Relaxed structures: MoIr3

In MoIr3, one Mo atom in 6 was replaced by Cu or Sb. All runs used one cell of 24 atoms, in which the atoms and the lattice relaxed.

MoIr3 (P63/mmc), relaxed in BEEF-vdW (VASP):
{"group": "P6_3/mmc", "cell": {"a": 5.55, "c": 4.426}, "sites": [["Ir", "6h", 0.1664, 0.3329, 0.25], ["Mo", "2d", "1/3", "2/3", 0.75]]}

Cu substituting for Mo in MoIr3 (P63/mmc), 1 in 6, relaxed in r2SCAN (our DFT code):
{"group": "R32", "cell": {"a": 9.496, "c": 13.166}, "sites": [["Cu", "3b", 0, 0, 0.5], ["Ir", "9d", 0, 0.8322, 0], ["Ir", "9e", 0, 0.5013, 0.5], ["Ir", "18f", 0.0002, 0.8328, 0.6682], ["Ir", "18f", 0.0005, 0.5006, 0.8332], ["Mo", "6c", 0, 0, 0.1689], ["Mo", "9d", 0, 0.3336, 0]]}

Cu substituting for Mo in MoIr3 (P63/mmc), 1 in 6, relaxed in PBEsol (our DFT code):
{"group": "R32", "cell": {"a": 9.457, "c": 13.115}, "sites": [["Cu", "3b", 0, 0, 0.5], ["Ir", "9d", 0, 0.8322, 0], ["Ir", "9e", 0, 0.5012, 0.5], ["Ir", "18f", 0.0001, 0.8329, 0.6681], ["Ir", "18f", 0.0005, 0.5006, 0.8332], ["Mo", "6c", 0, 0, 0.1686], ["Mo", "9d", 0, 0.3336, 0]]}

Cu substituting for Mo in MoIr3 (P63/mmc), 1 in 6, relaxed in BEEF-vdW (VASP):
{"group": "R32", "cell": {"a": 9.582, "c": 13.291}, "sites": [["Cu", "3a", 0, 0, 0], ["Ir", "9d", 0, 0.5011, 0], ["Ir", "9e", 0, 0.8324, 0.5], ["Ir", "18f", 0.0002, 0.8329, 0.1683], ["Ir", "18f", 0.0009, 0.5006, 0.3332], ["Mo", "6c", 0, 0, 0.3312], ["Mo", "9e", 0, 0.3336, 0.5]]}

Cu substituting for Mo in MoIr3 (P63/mmc), 1 in 6, relaxed in r2SCAN+SOC (our DFT code):
{"group": "R32", "cell": {"a": 9.496, "c": 13.166}, "sites": [["Cu", "3a", 0, 0, 0], ["Ir", "9d", 0, 0.5012, 0], ["Ir", "9e", 0, 0.8321, 0.5], ["Ir", "18f", 0.0002, 0.8329, 0.1682], ["Ir", "18f", 0.0003, 0.5004, 0.3332], ["Mo", "6c", 0, 0, 0.3313], ["Mo", "9e", 0, 0.3336, 0.5]]}

Cu substituting for Mo in MoIr3 (P63/mmc), 1 in 6, relaxed in HSE06 (our DFT code):
{"group": "R32", "cell": {"a": 9.446, "c": 13.102}, "sites": [["Cu", "3b", 0, 0, 0.5], ["Ir", "9d", 0, 0.8322, 0], ["Ir", "9e", 0, 0.5014, 0.5], ["Ir", "18f", 0.0001, 0.8324, 0.6687], ["Ir", "18f", 0.001, 0.501, 0.8331], ["Mo", "6c", 0, 0, 0.1693], ["Mo", "9d", 0, 0.3339, 0]]}

Sb substituting for Mo in MoIr3 (P63/mmc), 1 in 6, relaxed in r2SCAN (our DFT code):
{"group": "R32", "cell": {"a": 9.558, "c": 13.248}, "sites": [["Ir", "9d", 0, 0.8334, 0], ["Ir", "9e", 0, 0.5011, 0.5], ["Ir", "18f", 0.0005, 0.8303, 0.6686], ["Ir", "18f", 0.0063, 0.5021, 0.833], ["Mo", "6c", 0, 0, 0.1679], ["Mo", "9d", 0, 0.3326, 0], ["Sb", "3b", 0, 0, 0.5]]}

Sb substituting for Mo in MoIr3 (P63/mmc), 1 in 6, relaxed in PBEsol (our DFT code):
{"group": "R32", "cell": {"a": 9.519, "c": 13.2}, "sites": [["Ir", "9d", 0, 0.8335, 0], ["Ir", "9e", 0, 0.501, 0.5], ["Ir", "18f", 0.0005, 0.8303, 0.6687], ["Ir", "18f", 0.0063, 0.5022, 0.833], ["Mo", "6c", 0, 0, 0.1679], ["Mo", "9d", 0, 0.3328, 0], ["Sb", "3b", 0, 0, 0.5]]}

Sb substituting for Mo in MoIr3 (P63/mmc), 1 in 6, relaxed in BEEF-vdW (VASP):
{"group": "R32", "cell": {"a": 9.644, "c": 13.37}, "sites": [["Ir", "9d", 0, 0.5009, 0], ["Ir", "9e", 0, 0.8336, 0.5], ["Ir", "18f", 0.0006, 0.8305, 0.1687], ["Ir", "18f", 0.0065, 0.5021, 0.333], ["Mo", "6c", 0, 0, 0.3321], ["Mo", "9e", 0, 0.3326, 0.5], ["Sb", "3a", 0, 0, 0]]}

Sb substituting for Mo in MoIr3 (P63/mmc), 1 in 6, relaxed in r2SCAN+SOC (our DFT code):
{"group": "R32", "cell": {"a": 9.56, "c": 13.248}, "sites": [["Ir", "9d", 0, 0.8335, 0], ["Ir", "9e", 0, 0.5011, 0.5], ["Ir", "18f", 0.0004, 0.8302, 0.6686], ["Ir", "18f", 0.0061, 0.5021, 0.833], ["Mo", "6c", 0, 0, 0.1679], ["Mo", "9d", 0, 0.3327, 0], ["Sb", "3b", 0, 0, 0.5]]}

Sb substituting for Mo in MoIr3 (P63/mmc), 1 in 6, relaxed in HSE06 (our DFT code):
{"group": "R32", "cell": {"a": 9.506, "c": 13.173}, "sites": [["Ir", "9d", 0, 0.501, 0], ["Ir", "9e", 0, 0.8332, 0.5], ["Ir", "18f", 0.0005, 0.8303, 0.1688], ["Ir", "18f", 0.0064, 0.5019, 0.333], ["Mo", "6c", 0, 0, 0.3321], ["Mo", "9e", 0, 0.3325, 0.5], ["Sb", "3a", 0, 0, 0]]}
